ZrNbN2 (Pmm2)

This crystal was modelled from TaNbN2 (Pmm2; itself made from TaN by substitution) by replacing Ta by Zr.

PBEsol: plane-wave DFT (VASP), gave the structure
PET-OMAD-S: machine-learned potential, relaxed for itself

Computing times, on virtual CPUs of a shared server
Method | k-points | One run
PBEsol (VASP) | 13×13×8 | 1.8 min on 1 CPU
r2SCAN (VASP) | 13×13×8 | 3.7 min on 2 CPUs
PET-OMAD-S | n/a | under 1 s on 1 CPU
One run is the wall time to compute the 4-atom cell from scratch, at fixed geometry with those k-points, plus any analysis of its bands, orbitals and charges, which differs between methods.

The density of states is a broadened average over interpolated bands, and can be 20% or more from the value at the Fermi level itself. The Fermi velocity is from interpolated bands, which at times puts it 10 to 20% too low.

data_ZrNbN2
_symmetry_space_group_name_H-M 'Pmm2'
_symmetry_Int_Tables_number 25
_cell_length_a 2.871
_cell_length_b 3.014
_cell_length_c 5.231
_cell_angle_alpha 90
_cell_angle_beta 90
_cell_angle_gamma 90
loop_
_atom_site_label
_atom_site_fract_x
_atom_site_fract_y
_atom_site_fract_z
N1 0 0.5 0.1773
N2 0 0 0.6576
Nb1 0.5 0.5 0.4962
Zr1 0.5 0 0.0023

Property | PBEsol | PET-OMAD-S
Formation energy (eV/atom) | −1.441 | −1.473
Volume per atom (Å³) | 11.32 | 11.32
Bulk modulus (GPa) | n/a | 262
Density of states at E_F (states/eV per atom) | 0.52 | n/a
Mean Fermi velocity (10⁵ m/s) | 3.4 | n/a

It has no band gap in PBEsol, and the states at the Fermi level are mainly Nb d and Zr d.

A sample of this composition has been made, with a cell that fits Fm-3m (Duwez et al., 1950).

At 0 K, PET-OMAD-S finds no imaginary vibration in a supercell of 32 atoms.